Nb3ZrS7Te (P3m1)

Nb3ZrS7Te was built from Hf3ZrS7Te (P3m1; itself made from HfS2 by substitution) by replacing Hf by Nb.

How was it computed?
rVV10: plane-wave DFT, gave the structure
HSE06+D3(BJ): hybrid DFT, relaxed for itself
r2SCAN+D3(BJ): meta-GGA DFT, relaxed for itself

Computing times, on virtual CPUs of a shared AMD EPYC server
Method | k-points | One run
rVV10 | 10×10×1 | 31 s on 1 CPU
r2SCAN+D3(BJ) | 10×10×1 | 22 s on 1 CPU
HSE06+D3(BJ) | 10×10×1 | 83 s on 4 CPUs
PBEsol+DMFT (w2dynamics) | 12×12×2 | not given
One run is the wall time to compute the 12-atom cell from scratch, at fixed geometry with those k-points, plus any analysis of its bands, orbitals and charges, which differs between methods. DMFT's k-points and times are for primitive cells, which can have fewer atoms, and one run covers its bands and all the iterations of its loop.

The formation energy's elemental references include the S8 molecule. HSE06+D3(BJ): In tests on layered crystals, this functional made a layer's own lattice about 1% too small, and put the layers about 3% too close. HSE06+D3(BJ) tends to make a metal's bands too wide and its moments too large, so a GGA is often nearer to measurement. The density of states is a broadened average over interpolated bands, and can be 20% or more from the value at the Fermi level itself. The geometry comes from the rVV10 functional, which tends to make lattice constants too large, by up to about 3%.

What does the calculation predict?
Property | rVV10 | HSE06+D3(BJ) | r2SCAN+D3(BJ)
Formation energy (eV/atom) | −1.127 | −1.218 | −1.249
Volume per atom (Å³) | 21.49 | 19.19 | 20.89
Bulk modulus (GPa) | 42 | n/a | 42
Density of states within 0.4 eV of E_F (states/eV per atom) | 0.61 | 0.46 | 0.55

It has no band gap in rVV10. It has none in HSE06+D3(BJ) either. Dynamical mean-field theory (PBEsol+DMFT in w2dynamics; U = 3 eV and J = 0.48 eV on Nb d; a static U of 3 eV on S p and 2 eV on Te p) describes the paramagnet at 600 K. Such results depend on U and J, and some true Mott insulators stay metals. The paramagnet is a Fermi liquid. It has a mass enhancement of 1.1 and no large unscreened d moment.

What is known of its stability?
At 0 K, rVV10 finds no imaginary vibration at the zone centre.

Where are the atoms?
data_Nb3ZrS7Te
_symmetry_space_group_name_H-M 'P3m1'
_symmetry_Int_Tables_number 156
_cell_length_a 3.503
_cell_length_b 3.503
_cell_length_c 24.27
_cell_angle_alpha 90
_cell_angle_beta 90
_cell_angle_gamma 120
loop_
_atom_site_label
_atom_site_fract_x
_atom_site_fract_y
_atom_site_fract_z
S1 0 0 0.1853
S2 0.6667 0.3333 0.0691
S3 0 0 0.4259
S4 0.6667 0.3333 0.3096
S5 0.6667 0.3333 0.5502
S6 0 0 0.9448
S7 0.6667 0.3333 0.8281
Zr1 0.3333 0.6667 0.7662
Te1 0 0 0.6785
Nb1 0.3333 0.6667 0.007
Nb2 0.3333 0.6667 0.2475
Nb3 0.3333 0.6667 0.4879